SrCaLi2Sn2 (P-3m1)

SrCaLi2Sn2 was derived from SrCaZn2Sn2 (P3m1) by replacing Zn by Li.

Method
Structure relaxed by PBEsol in a DFT program. Relaxed separately: the hybrid HSE06, the machine-learned potential PET-OMAD-S and r2SCAN.

Computing times, on virtual CPUs of a shared Intel Xeon server
Method | k-points | One run
PBEsol | 10×10×5 | 55 s on 1 CPU
r2SCAN | 10×10×5 | 52 s on 1 CPU
HSE06 | 8×8×4 | 72 s on 4 CPUs
PET-OMAD-S | n/a | under 1 s on 1 CPU
One run is the wall time to compute the 6-atom cell from scratch, at fixed geometry with those k-points, plus any analysis of its bands, orbitals and charges, which differs between methods.

HSE06 tends to make a metal's bands too wide and its moments too large, so a GGA is often nearer to measurement. The density of states is a broadened average over interpolated bands, and can be 20% or more from the value at the Fermi level itself.

Properties
Property | Method and value
Formation energy (eV/atom) | PBEsol gives −0.556, HSE06 gives −0.533, PET-OMAD-S gives −0.559, r2SCAN gives −0.595
Volume per atom (Å³) | PBEsol gives 26.10, HSE06 gives 27.13, PET-OMAD-S gives 26.04, r2SCAN gives 27.09
Bulk modulus (GPa) | PBEsol gives 33, HSE06 gives 32, PET-OMAD-S gives 30, r2SCAN gives 32
Density of states at E_F (states/eV per atom) | PBEsol gives 0.55, HSE06 gives 0.45, r2SCAN gives 0.53
Shear modulus (GPa) | PBEsol gives 23, HSE06 gives 24, PET-OMAD-S gives 20, r2SCAN gives 24
Debye temperature from elasticity (K) | PBEsol gives 268, HSE06 gives 271, PET-OMAD-S gives 248, r2SCAN gives 272
Highest phonon at Γ (cm⁻¹) | PBEsol gives 349, HSE06 gives 340, PET-OMAD-S gives 343, r2SCAN gives 344

It has no band gap in PBEsol. It has none in HSE06 either.

Stability
At 0 K, PBEsol finds no imaginary vibration at the zone centre.

Structure
data_SrCaLi2Sn2
_symmetry_space_group_name_H-M 'P-3m1'
_symmetry_Int_Tables_number 164
_cell_length_a 4.895
_cell_length_b 4.895
_cell_length_c 7.545
_cell_angle_alpha 90
_cell_angle_beta 90
_cell_angle_gamma 120
loop_
_atom_site_label
_atom_site_fract_x
_atom_site_fract_y
_atom_site_fract_z
Ca1 0 0 0.5
Li1 0.3333 0.6667 0.3022
Sr1 0 0 0
Sn1 0.6667 0.3333 0.2815